Y2Ge2Te7 (C2/m)

This crystal was built from Sc2Ge2O7 (C2/m) by replacing O by Te, then replacing Sc by Y.

We optimised the atoms and lattice with plane-wave PBEsol in VASP, keeping the symmetry. For comparison we relaxed it with the machine-learned potential PET-OMAD-S and r2SCAN (VASP).

Computing times, on virtual CPUs of a shared Intel Xeon server
Method | k-points | One run
PBEsol (VASP) | 4×4×5 | 2.5 min on 4 CPUs
r2SCAN (VASP) | 4×4×5 | 3.1 min on 12 CPUs
r2SCAN-L (VASP) | 4×4×5 | 63 min on 2 CPUs
HSE06 (VASP) | 3×3×3 | 16 min on 16 CPUs
PET-OMAD-S | n/a | under 1 s on 1 CPU
One run is the wall time to compute the 11-atom cell from scratch, at fixed geometry with those k-points, plus any analysis of its bands, orbitals and charges, which differs between methods.

A machine-learned potential finds that this structure, once disturbed, distorts and gains at least 71 meV per atom. The density of states is a broadened average over interpolated bands, and can be 20% or more from the value at the Fermi level itself.

The crystal is monoclinic (C2/m). Its primitive cell in extended XYZ format, in Å:
11
Lattice="5.2408 -5.5399 0.3045 5.2408 5.5399 0.3045 -1.2435 0 6.3669" pbc="T T T"
Te -0.622 0 3.183
Te 3.551 0 5.107
Te 5.688 0 1.869
Te 2.457 2.222 1.649
Te 6.781 -2.222 5.327
Te 6.781 2.222 5.327
Te 2.457 -2.222 1.649
Y 5.241 -2.552 0.304
Y 5.241 2.552 0.304
Ge 2.029 0 2.97
Ge 7.209 0 4.006

Formation energy (eV/atom): PBEsol gives −0.442, PET-OMAD-S gives −0.438, r2SCAN gives −0.580
Volume per atom (Å³): PBEsol gives 33.99, PET-OMAD-S gives 34.35, r2SCAN gives 36.96
Density of states within 0.4 eV of E_F (states/eV per atom): PBEsol gives 0.38, r2SCAN gives 0.38

It has no band gap in PBEsol, and the states at the Fermi level are mainly Te p.

At 0 K, PET-OMAD-S finds it unstable, with imaginary vibration at the zone centre (down to 70i cm⁻¹).